Relaxed structures: Cu2CdPbS2Te2

In Cu2CdPbS2Te2 at 2 GPa, every S atom was replaced by O or Se. Each began in the structure of Cu2CdPbS2Te2, and the atoms and the lattice relaxed at 2 GPa within its symmetry.

Cu2CdPbO2Te2 (Fmm2), at 2 GPa, relaxed in r2SCAN (our DFT code):
{"group": "Fmm2", "cell": {"a": 6.6, "b": 8.032, "c": 12.4}, "sites": [["Cd", "4a", 0, 0, 0.8009], ["Cu", "8b", 0.25, 0.25, 0.4868], ["O", "8c", 0, 0.2166, 0.9004], ["Pb", "4a", 0, 0, 0.3452], ["Te", "8d", 0.2396, 0, 0.1135]]}

Cu2CdPbO2Te2 (Fmm2), at 2 GPa, relaxed in PBEsol (our DFT code):
{"group": "Fmm2", "cell": {"a": 6.519, "b": 7.981, "c": 12.326}, "sites": [["Cd", "4a", 0, 0, 0.7986], ["Cu", "8b", 0.25, 0.25, 0.4871], ["O", "8c", 0, 0.2144, 0.9007], ["Pb", "4a", 0, 0, 0.3471], ["Te", "8d", 0.2389, 0, 0.1132]]}

Cu2CdPbO2Te2 (Fmm2), at 2 GPa, relaxed in HSE06 (our DFT code):
{"group": "Fmm2", "cell": {"a": 6.457, "b": 8.157, "c": 12.445}, "sites": [["Cd", "4a", 0, 0, 0.8034], ["Cu", "8b", 0.25, 0.25, 0.4886], ["O", "8c", 0, 0.2189, 0.8942], ["Pb", "4a", 0, 0, 0.3513], ["Te", "8d", 0.2336, 0, 0.1136]]}

Cu2CdPbSe2Te2 (Fmm2), at 2 GPa, relaxed in r2SCAN (our DFT code):
{"group": "Fmm2", "cell": {"a": 8.511, "b": 8.547, "c": 11.964}, "sites": [["Cd", "4a", 0, 0, 0.7825], ["Cu", "8b", 0.25, 0.25, 0.0087], ["Pb", "4a", 0, 0, 0.2744], ["Se", "8c", 0, 0.2477, 0.914], ["Te", "8d", 0.2397, 0, 0.6227]]}

Cu2CdPbSe2Te2 (Fmm2), at 2 GPa, relaxed in PBEsol (our DFT code):
{"group": "Fmm2", "cell": {"a": 8.406, "b": 8.475, "c": 11.907}, "sites": [["Cd", "4a", 0, 0, 0.7825], ["Cu", "8b", 0.25, 0.25, 0.0086], ["Pb", "4a", 0, 0, 0.2747], ["Se", "8c", 0, 0.2458, 0.915], ["Te", "8d", 0.238, 0, 0.6215]]}

Cu2CdPbSe2Te2 (Fmm2), at 2 GPa, relaxed in r2SCAN+rVV10 (our DFT code):
{"group": "Fmm2", "cell": {"a": 8.469, "b": 8.505, "c": 11.892}, "sites": [["Cd", "4a", 0, 0, 0.783], ["Cu", "8b", 0.25, 0.25, 0.0085], ["Pb", "4a", 0, 0, 0.2741], ["Se", "8c", 0, 0.2482, 0.9141], ["Te", "8d", 0.2394, 0, 0.6226]]}

Cu2CdPbSe2Te2 (Fmm2), at 2 GPa, relaxed in HSE06 (our DFT code):
{"group": "Fmm2", "cell": {"a": 8.539, "b": 8.592, "c": 11.892}, "sites": [["Cd", "4a", 0, 0, 0.2168], ["Cu", "8b", 0.25, 0.25, 0.4918], ["Pb", "4a", 0, 0, 0.7275], ["Se", "8d", 0.2468, 0, 0.5884], ["Te", "8c", 0, 0.2422, 0.3739]]}

Cu2CdPbSe2Te2 (Fmm2), at 2 GPa, relaxed in LDA (CP2K):
{"group": "Fmm2", "cell": {"a": 8.367, "b": 8.405, "c": 11.802}, "sites": [["Cd", "4a", 0, 0, 0.782], ["Cu", "8b", 0.25, 0.25, 0.0078], ["Pb", "4a", 0, 0, 0.2753], ["Se", "8c", 0, 0.2487, 0.9139], ["Te", "8d", 0.242, 0, 0.6235]]}
